Computed properties of Nb2Co3Zn2 (R-3m)

The starting structure is a calculated one from the Alexandria database (agm005558637).

Method
The geometry is from PBEsol (VASP, 450 eV cutoff) under symmetry constraints. Single-point runs followed with the hybrid HSE06 (our DFT code). Values from r2SCAN-L (VASP) and r2SCAN (VASP) follow a separate relaxation.

Computing times, on virtual CPUs of a shared AMD EPYC server
Method | k-points | One run
PBEsol (VASP) | 11×11×11 | not given
r2SCAN-L (VASP) | 11×11×11 | not given
r2SCAN (VASP) | 11×11×11 | not given
HSE06 (our DFT code) | 10×10×10 | 76 s on 16 CPUs
HISS (our DFT code) | 10×10×10 | 84 s on 16 CPUs
One run is the wall time to compute the 7-atom cell from scratch, at fixed geometry with those k-points, plus any analysis of its bands, orbitals and charges, which differs between methods.

Optical values are for the mean permittivity over polarisations, from direct transitions, broadened by 0.1 eV or more, and lack excitons, local fields and phonons. They have a k-mesh of their own (18×18×18), which can leave them a few per cent off. Free electrons have Gaussian fillings of 0.2 eV here, and an assumed damping of 0.1 eV. In tests on known metals, the reflectance of orange or red light was typically 5 points off, but up to 30 in coloured ones such as copper and gold. In tests on known crystals, the index and extinction at 193 nm were typically 0.1 off, and at times 0.6. HSE06 tends to make a metal's bands too wide and its moments too large, so a GGA is often nearer to measurement. r2SCAN-L is an orbital-free form of r2SCAN, which takes the density's Laplacian in place of the kinetic energy density. The density of states is a broadened average over interpolated bands, and can be 20% or more from the value at the Fermi level itself. The spins were started parallel.

Structure
data_Nb2Co3Zn2
_symmetry_space_group_name_H-M 'R-3m'
_symmetry_Int_Tables_number 166
_cell_length_a 4.179
_cell_length_b 4.179
_cell_length_c 18.973
_cell_angle_alpha 90
_cell_angle_beta 90
_cell_angle_gamma 120
loop_
_atom_site_label
_atom_site_fract_x
_atom_site_fract_y
_atom_site_fract_z
Co1 0 0 0
Co2 0 0 0.2607
Zn1 0 0 0.1332
Nb1 0 0 0.3881

Properties
Property | PBEsol | HSE06 | r2SCAN-L | r2SCAN
Formation energy (eV/atom) | −0.136 | n/a | −0.124 | −0.082
Spin moment per atom (μB) | 0.11 | 0.15 | 0.14 | 0.16
Volume per atom (Å³) | 13.67 | n/a | 14.13 | 13.97
Reflectance at 589 nm (%) | 51.1 | n/a | n/a | 49.3
Refractive index at 589 nm | 3.99 | n/a | n/a | 3.87
Extinction coefficient at 193 nm | 2.42 | n/a | n/a | 2.47
Density of states within 0.4 eV of E_F (states/eV per atom) | 0.57 | 0.37 | 0.53 | 0.49

It has no band gap in PBEsol, and the states at the Fermi level are mainly Co d and Nb d. It has none in HSE06 or HISS either.

Stability
At 0 K, PBEsol in our DFT code finds no imaginary vibration at the zone centre.